Relaxed structures: Sn2GeSi3N8

In Sn2GeSi3N8, a fraction x of the Sn atoms was replaced by Hf. Every composition used one cell of 14 atoms with 2 of these sites, and the atoms and the lattice relaxed.

HfSnGeSi3N8 (Pm), relaxed in PBE (VASP):
{"group": "Pm", "cell": {"a": 8.117, "b": 3.107, "c": 8.131, "beta": 117.85}, "sites": [["Ge", "1a", 0.1579, 0, 0.7538], ["Hf", "1b", 0.4171, 0.5, 0.1749], ["N", "1a", 0.3127, 0, 0.6452], ["N", "1a", 0.3253, 0, 0.004], ["N", "1a", 0.7085, 0, 0.6501], ["N", "1a", 0.9712, 0, 0.3008], ["N", "1b", 0.0187, 0.5, 0.7029], ["N", "1b", 0.2803, 0.5, 0.3363], ["N", "1b", 0.6802, 0.5, 0.0096], ["N", "1b", 0.6997, 0.5, 0.3531], ["Si", "1a", 0.2171, 0, 0.4022], ["Si", "1b", 0.777, 0.5, 0.5899], ["Si", "1b", 0.8416, 0.5, 0.2473], ["Sn", "1a", 0.5926, 0, 0.8299]]}

Hf2GeSi3N8 (Pm), unstable to distortion according to a learned potential, relaxed in PBE (VASP):
{"group": "Pm", "cell": {"a": 7.914, "b": 3.108, "c": 8.037, "beta": 114.95}, "sites": [["Ge", "1a", 0.7473, 0, 0.1515], ["Hf", "1a", 0.8427, 0, 0.5721], ["Hf", "1b", 0.1653, 0.5, 0.4343], ["N", "1a", 0.2946, 0, 0.9717], ["N", "1a", 0.6304, 0, 0.3062], ["N", "1a", 0.6715, 0, 0.7099], ["N", "1a", 0.9875, 0, 0.3465], ["N", "1b", 0.0198, 0.5, 0.6764], ["N", "1b", 0.3169, 0.5, 0.2777], ["N", "1b", 0.3652, 0.5, 0.7028], ["N", "1b", 0.7145, 0.5, 0.0159], ["Si", "1a", 0.3883, 0, 0.2143], ["Si", "1b", 0.2512, 0.5, 0.8452], ["Si", "1b", 0.6048, 0.5, 0.7757]]}
